LaPtGe2Si (I4mm)

This crystal was built from LaNiGe2Si (I4mm) by replacing Ni by Pt.

Method
The geometry is from r2SCAN (our DFT code, 500 eV cutoff) under symmetry constraints. Values from PBEsol (our DFT code) follow a separate relaxation.

Computing times, on virtual CPUs of a shared AMD EPYC server
Method | k-points | One run
r2SCAN (our DFT code) | 9×9×9 | 39 s on 1 CPU
PBEsol (our DFT code) | 9×9×9 | 30 s on 1 CPU
MS0 (VASP) | 9×9×9 | not given
r2SCAN+rVV10 (our DFT code) | 9×9×9 | 39 s on 1 CPU
HSE06 (our DFT code) | 7×7×7 | 49 s on 4 CPUs
One run is the wall time to compute the 5-atom cell from scratch, at fixed geometry with those k-points, plus any analysis of its bands, orbitals and charges, which differs between methods.

The plasma energy is the unscreened one, from the bands' slopes on the Fermi surface, which was sampled on a fine grid of its own, and not on the k-mesh. It is not the plasmon's energy, which is shifted by transitions between bands. Among metals that have been measured, Drude fits to optical data mostly come within 10% of such values for simple and noble metals. They are up to about 40% lower for transition metals and their compounds, and lower still for strongly correlated ones. The mean over directions is a root mean square, and can be far from the value in any one direction: here the values in the basal plane and along c differ by a factor of up to 1.8. Spin-orbit coupling can matter with Pt: in tests on metals with 5d elements, it lowered the plasma energy by 5% typically and 17% at most. The resistivity is only the part that phonons cause in a perfect, ordered crystal, by the Boltzmann equation with harmonic phonons and no thermal expansion. In tests, half of 74 compounds measured 1.1 to 2 times r2SCAN's value, or 1.2 to 2.1 times PBEsol's, in part from their defects. A quarter measured more, carbides often several times as much, and a few about a third less than was computed. Spin-orbit coupling is left out, and can matter with Pt: in tests with Ta, W, Re, Ir and Pt, leaving it out put the resistivity 4 to 36% low. The mean over directions is the inverse of the mean conductivity, and is near a polycrystal's value.

Structure
The crystal is tetragonal (I4mm). Its primitive cell in JSON:
{"lattice_angstrom": [[-4.4859, 0.0, 0.0], [0.0, 4.4859, 0.0], [2.243, -2.243, -4.8662]], "species": ["Si", "Pt", "Ge", "Ge", "La"], "fractional": [[0.4015, 0.4015, 0.8031], [0.6448, 0.6448, 0.2896], [0.7623, 0.2623, 0.5247], [0.2623, 0.7623, 0.5247], [0.0009, 0.0009, 0.0018]]}

Properties
Formation energy (eV/atom): r2SCAN gives −0.823, PBEsol gives −0.841
Volume per atom (Å³): r2SCAN gives 19.58, PBEsol gives 19.16
Resistivity from phonons at 300 K (mean over directions), in μΩ cm: r2SCAN gives 20.0, PBEsol gives 18.5
Drude plasma energy (mean over directions), in eV: r2SCAN gives 4.77, PBEsol gives 4.64

It has no band gap in r2SCAN. It has none in HSE06 either.

Stability
At 0 K, r2SCAN finds no imaginary vibration in a supercell of 135 atoms.